Computed properties of Ni6Zn2N (Fm-3m)

The starting structure is a calculated one from the Alexandria database (agm005779156).

How was it computed?
We optimised the atoms and lattice with plane-wave r2SCAN in our DFT code, keeping the symmetry. For comparison we relaxed it with the hybrid HSE06 (our DFT code), PBEsol (our DFT code) and the machine-learned potential PET-OMat-S.

Computing times, on virtual CPUs of a shared AMD EPYC server
Method | k-points | One run
r2SCAN (our DFT code) | 8×8×8 | 31 s on 1 CPU
PBEsol (our DFT code) | 8×8×8 | 18 s on 1 CPU
r2SCAN+rVV10 (our DFT code) | 8×8×8 | 15 s on 1 CPU
r2SCAN-L (VASP) | 8×8×8 | not given
HISS (our DFT code) | 8×8×8 | 32 s on 8 CPUs
HSE06 (our DFT code) | 8×8×8 | 32 s on 8 CPUs
PET-OMat-S | n/a | under 1 s on 1 CPU
One run is the wall time to compute the 9-atom cell from scratch, at fixed geometry with those k-points, plus any analysis of its bands, orbitals and charges, which differs between methods.

The properties listed below are for a state with no moment on Ni. The resistivity is only the part that phonons cause in a perfect, ordered crystal, by the Boltzmann equation with harmonic phonons and no thermal expansion. In tests, half of 74 compounds measured 1.1 to 2 times r2SCAN's value, or 1.2 to 2.1 times PBEsol's, in part from their defects. A quarter measured more, carbides often several times as much, and a few about a third less than was computed. HSE06 tends to make a metal's bands too wide and its moments too large, so a GGA is often nearer to measurement. The density of states is a broadened average over interpolated bands, and can be 20% or more from the value at the Fermi level itself.

What does the calculation predict?
Property | r2SCAN | HSE06 | PBEsol | PET-OMat-S
Formation energy (eV/atom) | −0.178 | −0.122 | −0.235 | −0.200
Volume per atom (Å³) | 10.50 | 10.58 | 10.41 | 10.81
Resistivity from phonons at 300 K (mean over directions), in μΩ cm | 34.8 | n/a | 33.5 | n/a
Bulk modulus (GPa) | n/a | n/a | 210 | 176
Density of states at E_F (states/eV per atom) | 0.64 | 0.50 | 0.66 | n/a
Shear modulus (GPa) | n/a | n/a | 67 | 72

It has no band gap in r2SCAN, and the states at the Fermi level are mainly Ni d. It has none in HISS or HSE06 either.

What is known of its stability?
At 0 K, r2SCAN finds no imaginary vibration in a supercell of 72 atoms.

Where are the atoms?
The crystal is cubic, Fm-3m (No. 225), with a = 7.231 Å. Its sites are N 4a (0, 0, 0); Ni 24e (0, 0, 0.256); Zn 8c (1/4, 1/4, 1/4).